Pr3Co11B4 (P6/mmm)

The starting structure is Materials Project mp-5457.

VASP relaxed the atoms and the lattice in PBE, with PBE PAW potentials (B, Co, Pr_3), a 520 eV cutoff, Gaussian smearing of 0.1 eV and 6×6×3 k-points along the computed cell's own vectors. The spins are collinear and spin–orbit coupling is left out, so no moment has an orbital part. An atom's moment is the part within a sphere round it, so the atoms' moments needn't add up to the cell's. In a test, such moments on V to Ni lay typically 0.2 to 0.4 μB from measured ordered moments.

Computing times, on virtual CPUs of a shared server
Method | k-points | Work | Runs | Total CPU time
PBE (VASP) | 6×6×3 | 1 cell of 18 atoms, relaxed | 5 | 2.3 h
A total includes any relaxation, mostly from another method's geometry, and further runs for band edges, spin states, other properties or references, whose cells and meshes can differ.

The 4f electrons of Pr are frozen in the core, as in Pr³⁺, so no computed moment includes theirs. By Hund's rules the free ion has 3.2 μB, from spin and orbit together, and a crystal's field can lower that. The PBE formation energy is against the pure elements, each relaxed by the same method, and has no fitted corrections. In a test on known compounds, such values lay typically 0.05 eV per atom from measured enthalpies, and over 0.18 in one case of ten. It doesn't show whether the crystal is stable against other compounds.

Property | Method and value
Net spin moment of the 18-atom cell, without the 4f electrons of Pr | PBE gives 7.26 μB
Formation energy | PBE gives −0.253 eV/atom
Volume | PBE gives 12.41 Å³ per atom

In PBE the state given has parallel spins, and no gap or one of under 0.1 eV. Its spins started with sizes of 2.5 μB on Co. The crystal was first relaxed from a start with parallel spins, and two other patterns of signs were then tried at that geometry. Both ended with much the same moments as the first. An order that wasn't tried may lie lower. The relaxation kept the symmetry of the atoms and their starting spins. Any distortions of under 0.02 Å were then averaged out.

The crystal is hexagonal, P6/mmm (No. 191), with a = 5.153 Å, c = 9.717 Å. These and the sites are of the conventional cell, and the computed one has 18 atoms.

Element | Site | Position | Spin moment in PBE, without the 4f electrons of Pr (μB)
B | 4h | 1/3, 2/3, 0.3498 | −0.03
Co | 3g | 0, 1/2, 1/2 | 0.13
Co | 6i | 0, 1/2, 0.2044 | 0.72
Co | 2c | 1/3, 2/3, 0 | 1.68
Pr | 2e | 0, 0, 0.3409 | −0.08
Pr | 1a | 0, 0, 0 | −0.15

The measured lattice constant a is 5.14 Å (Zlotea et al., 2002), while PBE gives 5.153 Å. The measured lattice constant c is 9.763 Å (Zlotea et al., 2002), while PBE gives 9.717 Å. The measured saturation moment per atom is 0.6428 μB (quoted by Abu Elnasr et al., 2022; it includes the orbital moment).